Relaxed structures: CoAl

In CoAl, the spins of the Co atoms were started parallel, alternating in sign from one plane of Co to the next, or absent. Indices refer to the conventional cell of the ordered crystal (R-3m). On the cubic axes of the simpler crystal in which Al and Co aren't told apart, (0001) is of the type {111}, (11-20) is of the type {110} and (10-11) is of the type {311}. The atoms, the lattice and the sizes of the moments relaxed in each state.

CoAl (R-3m), spins ferromagnetic, relaxed in PBEsol (VASP):
{"group": "R-3m", "cell": {"a": 2.682, "c": 11.512}, "sites": [["Al", "3a", 0, 0, 0], ["Co", "3b", 0, 0, 0.5]]}

CoAl (R-3m), spins alternating (0001) planes, relaxed in PBEsol (VASP):
{"group": "R-3m", "cell": {"a": 2.68, "c": 11.527}, "sites": [["Al", "3a", 0, 0, 0], ["Co", "3b", 0, 0, 0.5]]}

CoAl (started in R-3m), spins alternating (11-20) planes, relaxed in PBEsol (VASP):
{"group": "C2/m", "cell": {"a": 4.619, "b": 2.668, "c": 4.139, "beta": 111.74}, "sites": [["Al", "2a", 0, 0, 0], ["Co", "2d", 0, 0.5, 0.5]]}

CoAl (started in R-3m), spins alternating (10-11) planes, relaxed in PBEsol (VASP):
{"group": "C2/m", "cell": {"a": 4.623, "b": 2.667, "c": 4.141, "beta": 111.88}, "sites": [["Al", "2a", 0, 0, 0], ["Co", "2d", 0, 0.5, 0.5]]}

CoAl (R-3m), no spin, relaxed in PBEsol (VASP):
{"group": "R-3m", "cell": {"a": 2.668, "c": 11.533}, "sites": [["Al", "3a", 0, 0, 0], ["Co", "3b", 0, 0, 0.5]]}
